Al2BN2P (P3m1)

The starting structure is that of AlN (P6_3mc), with 1/3 of the N replaced by P and 1/3 of the Al replaced by B in one ordered arrangement.

The geometry is from r2SCAN (VASP, 520 eV cutoff) under symmetry constraints. Single-point runs followed with RPA@r2SCAN (VASP). Values from PBEsol (GPAW) and the machine-learned potential MACE-MPA-0 follow a separate relaxation.

Computing times, on virtual CPUs of a shared AMD EPYC server
Method | k-points | One run
r2SCAN (VASP) | 12×12×2 | not given
r2SCAN (GPAW) | 12×12×2 | 2.4 min on 8 CPUs
PBEsol (GPAW) | 12×12×2 | 2.9 min on 4 CPUs
rSCAN (VASP) | 12×12×2 | not given
r2SCAN-L (VASP) | 12×12×2 | not given
HSE06 (VASP) | 12×12×2 | not given
HSEsol (VASP) | 12×12×2 | not given
RPA@r2SCAN (VASP) | n/a | not given
MACE-MPA-0 | n/a | under 1 s on 1 CPU
One run is the wall time to compute the 12-atom cell from scratch, at fixed geometry with those k-points, plus any analysis of its bands, orbitals and charges, which differs between methods. HSE06 (VASP) takes its exact exchange from every second k-point along each axis. HSEsol (VASP) takes its exact exchange from every second k-point along each axis. The RPA's time for a cell covers about twenty starts of its program, on the primitive cell and several k-meshes, which count as one run.

A machine-learned potential finds that this structure, once disturbed, distorts and gains at least 108 meV per atom. The formation energy's elemental references include orthorhombic P. The RPA's numerical error is about 5 meV per atom in a crystal with a clear gap and 15 in one without, or at times three times that, so it doesn't resolve smaller differences. The density of states is a broadened average over interpolated bands, and can be 20% or more from the value at the Fermi level itself.

The crystal is trigonal (P3m1). Its primitive cell in POSCAR format:
Al2BN2P
1.0
3.1603 0 0
-1.5801 2.7369 0
0 0 15.5932
B N Al P
2 4 4 2
Direct
0 0 0.5024
0 0 0.8592
0 0 0.2686
0.6667 0.3333 0.1095
0 0 0.9549
0.6667 0.3333 0.8277
0 0 0.1473
0.6667 0.3333 0.306
0.6667 0.3333 0.7078
0.6667 0.3333 0.988
0 0 0.6285
0.6667 0.3333 0.4601

Property | r2SCAN | PBEsol | RPA@r2SCAN | MACE-MPA-0
Formation energy (eV/atom) | −0.849 | −0.720 | −0.806 | −0.747
Volume per atom (Å³) | 11.24 | 11.19 | n/a | 11.36
Density of states within 0.4 eV of E_F (states/eV per atom) | 0.12 | 0.17 | n/a | n/a

It has no band gap in r2SCAN. It has none in HSE06 or HSEsol either.

At 0 K, MACE-MPA-0 finds it unstable, with imaginary vibration at the zone centre (down to 288i cm⁻¹).